Computed properties of Sr2Al7GaS14 (P1)

Sr2Al7GaS14 was derived from SrGa4O7 (C2/c) by replacing O by S, then replacing 87.5% of the Ga by Al in an ordered pattern.

Our DFT code relaxed the cell in HSE06, with our DFT code's soft PAW datasets, plane waves to 420 eV, Gaussian smearing of 0.02 eV, and energies, forces and stresses corrected to twice the k-points along each axis by r2SCAN's change. A copy was also relaxed with r2SCAN (our DFT code).

Computing times, on virtual CPUs of a shared AMD EPYC server
Method | k-points | One run
HSE06 (our DFT code) | 2×2×2 | 84 s on 2 CPUs
r2SCAN (our DFT code) | 3×3×3 | 3.2 min on 1 CPU
r2SCAN+rVV10 (our DFT code) | 3×3×3 | 57 s on 2 CPUs
CAM-B3LYP (VASP) | 2×2×2 | not given
One run is the wall time to compute the 24-atom cell from scratch, at fixed geometry with those k-points, plus any analysis of its bands, orbitals and charges, which differs between methods. Semilocal runs correct the energies, forces and stresses of HSE06 (our DFT code) for a coarse k-mesh, and a single run's time leaves them out.

The formation energy's elemental references include the S8 molecule. The HSE06 k-mesh is coarse, which can put its gap about 0.1 eV off.

Triclinic, P1 (No. 1), with a = 6.819 Å, b = 9.872 Å, c = 9.881 Å, α = 67.1°, β = 76.4°, γ = 76.4°
S (0.245, 0.461, 0.539), (0.745, 0.542, 0.461), (0.465, 0.166, 0.064), (0.534, 0.836, 0.935), (0.033, 0.936, 0.836), (0.964, 0.065, 0.166), (0.880, 0.389, 0.864), (0.120, 0.609, 0.136), (0.616, 0.134, 0.610), (0.381, 0.864, 0.388), (0.383, 0.599, 0.768), (0.619, 0.405, 0.229), (0.124, 0.229, 0.404), (0.884, 0.769, 0.598)
Al (0.727, 0.561, 0.681), (0.276, 0.439, 0.319), (0.229, 0.680, 0.559), (0.719, 0.261, 0.085), (0.280, 0.739, 0.916), (0.781, 0.915, 0.740), (0.220, 0.084, 0.260)
Ga (0.776, 0.318, 0.442)
Sr (0.249, 0.176, 0.825), (0.751, 0.825, 0.174)

At 0 K, HSE06 finds no imaginary vibration at the zone centre.

Band gap (eV): HSE06 gives 3.59, r2SCAN gives 2.96
Formation energy (eV/atom): HSE06 gives −1.377, r2SCAN gives −1.450
Volume per atom (Å³): HSE06 gives 24.49, r2SCAN gives 24.42

CAM-B3LYP typically makes a semiconductor's gap 2.5 eV too wide. The hybrid CAM-B3LYP in the program VASP disagrees on the band gap, giving 6.56 eV.